Crystal record: Li3BiCo2O6 (C2/m)

The starting structure is that of Li3SbNi2O6 (C2/m), with Ni replaced by Co, and Sb replaced by Bi.

VASP relaxed the atoms and the lattice in PBE+U, with PBE PAW potentials (Li_sv, O, Co, Bi), a 520 eV cutoff, Gaussian smearing of 0.05 eV, U = 3.32 eV on Co d and 5×5×2 k-points along the computed cell's own vectors. r2SCAN was run once at that geometry, with no U, from the same starting spins. The spins are collinear and spin–orbit coupling is left out, so no moment has an orbital part. An atom's moment is the part within a sphere round it, so the atoms' moments needn't add up to the cell's. In a test, such moments on V to Ni lay typically 0.2 to 0.4 μB from measured ordered moments. In a test, a search of spin orders like the one below ended with antiparallel spins for three in four known antiferromagnets, and with parallel ones for seven in eight ferromagnets.

Computing times, on virtual CPUs of a shared server
Method | k-points | Work | Runs | Total CPU time
PBE+U (VASP) | 5×5×2 | 1 cell of 24 atoms, relaxed | 20 | 3.5 h
r2SCAN (VASP) | 5×5×2 | 1 cell of 24 atoms, fixed geometry | 1 | 44 min
A total includes any relaxation, mostly from another method's geometry, and further runs for band edges, spin states, other properties or references, whose cells and meshes can differ.

The PBE+U formation energy is against the pure elements, each relaxed by the same method but with no U on Co. It includes the fitted corrections of Wang et al. (2021) that the Materials Project uses: −0.687 eV for each O and −1.638 eV for each Co. In a test on known compounds, such values lay typically 0.05 eV per atom from measured enthalpies, and over 0.18 in one case of ten. It doesn't show whether the crystal is stable against other compounds.

The crystal is monoclinic (C2/m). Its 24-atom cell in POSCAR format:
Li3BiCo2O6
1.0
-5.3729 0 -0.0594
-2.6864 4.6685 -0.0297
-1.7902 0 -9.9247
Li O Co Bi
6 12 4 2
Direct
0.0687 0.3627 0.75
0.4313 0.6373 0.75
0.75 0 0.75
0.5687 0.3627 0.25
0.9313 0.6373 0.25
0.25 0 0.25
0.1237 0 0.6169
0.3763 0 0.8831
0.4575 0.3348 0.6192
0.7923 0.6652 0.6192
0.0425 0.6652 0.8808
0.7077 0.3348 0.8808
0.6237 0 0.1169
0.8763 0 0.3831
0.9575 0.3348 0.1192
0.2923 0.6652 0.1192
0.5425 0.6652 0.3808
0.2077 0.3348 0.3808
0.6662 0.6676 0
0.3338 0.3324 0
0.1662 0.6676 0.5
0.8338 0.3324 0.5
0 0 0
0.5 0 0.5

Spin moments in μB, in the same order of atoms:
PBE+U: 0.00 0.00 0.00 0.00 0.00 0.00 −0.08 0.08 −0.07 −0.07 0.07 0.07 0.08 −0.08 0.07 0.07 −0.07 −0.07 2.71 2.71 −2.71 −2.71 −0.01 0.01
r2SCAN: 0.00 0.00 0.00 0.00 0.00 0.00 −0.10 0.10 −0.09 −0.09 0.09 0.09 0.10 −0.10 0.09 0.09 −0.09 −0.09 2.68 2.68 −2.68 −2.68 −0.03 0.03

Net spin moment of the 24-atom cell: PBE+U gives 0.00 μB, r2SCAN gives 0.00 μB
Formation energy: PBE+U gives −1.714 eV/atom
Volume: PBE+U gives 10.35 Å³ per atom

In PBE+U the state given has antiparallel spins that cancel, and a gap at the computed k-points. Its spins started with sizes of 4 μB on Co. The cell was doubled to hold this order. The crystal was first relaxed from a start with parallel spins, and two other patterns of signs were then tried at that geometry. The lower lay 1 meV per atom of Co below the first state, so it was relaxed in its turn and is the one given. The first had parallel spins, with a net moment of 12.00 μB for this cell. So small a difference leaves the true order open. The same was done from low starting moments on Co, which ended 107 meV per atom higher, with up to 1.0 μB on Co. The relaxation kept the symmetry of the atoms and their starting spins. Any distortions of under 0.02 Å were then averaged out.